Crystal record: Y2GaCu3O6 (C2/m)

This crystal was built from YCuO2 (R-3m) by replacing 33.3% of the Y by Ga in an ordered pattern.

Method
The geometry is from HSE06 (VASP, 520 eV cutoff) under symmetry constraints. Single-point runs followed with LAK (VASP). Values from r2SCAN (VASP) and the machine-learned potential MACE-MPA-0 follow a separate relaxation.

Computing times, on virtual CPUs of a shared Intel Xeon server
Method | k-points | One run
HSE06 (VASP) | 3×3×3 | 18 min on 16 CPUs
r2SCAN (VASP) | 5×5×5 | 7.1 min on 8 CPUs
LAK (VASP) | 5×5×5 | 16 min on 4 CPUs
SCAN+rVV10 (VASP) | 5×5×5 | 9.6 min on 16 CPUs
DD-r2SCANH (VASP) | 3×3×3 | 11 min on 16 CPUs
MACE-MPA-0 | n/a | under 1 s on 1 CPU
One run is the wall time to compute the 12-atom cell from scratch, at fixed geometry with those k-points, plus any analysis of its bands, orbitals and charges, which differs between methods. One run of DD-r2SCANH (VASP) leaves out the run for its permittivity. Semilocal runs correct the energies, forces and stresses of HSE06 (VASP) for a coarse k-mesh, and a single run's time leaves them out.

The HSE06 k-mesh is coarse, which can put its gap about 0.05 eV off.

Structure
The crystal is monoclinic (C2/m). Its primitive cell in extended XYZ format, in Å:
12
Lattice="1.6801 0.97 5.7051 -5.0201 -2.8983 -0.0097 5.02 -2.8982 0.0048" pbc="T T T"
O 0.001 -4.048 1.016
O 1.515 -0.873 1.021
O -1.531 -0.884 1.022
O 0.165 -3.953 4.679
O 1.679 -0.779 4.684
O -1.809 -1.044 4.673
Cu 0.099 -4.027 2.848
Cu 1.581 -0.799 2.853
Cu -1.67 -0.964 2.848
Ga 0 0 0
Y 1.672 -2.897 0
Y -1.673 -2.9 -0.005

Y has 6 O at 2.27 Å; Ga has 6 O at 2.03 to 2.04 Å.

Properties
Property | Method and value
Band gap (eV) | HSE06 gives 3.37, r2SCAN gives 2.31, LAK gives 2.41
Formation energy (eV/atom) | HSE06 gives −2.153, r2SCAN gives −2.215, MACE-MPA-0 gives −2.096
Volume per atom (Å³) | HSE06 gives 13.83, r2SCAN gives 13.81, MACE-MPA-0 gives 14.25
Bulk modulus (GPa) | MACE-MPA-0 gives 116
Harmonic-mean electron mass (m_e) | r2SCAN gives 0.733

In HSE06 the gap is nearly direct in this ordered cell.

Stability
At 0 K, PBEsol in the program VASP finds it unstable, with imaginary vibration at the zone centre (down to 44i cm⁻¹).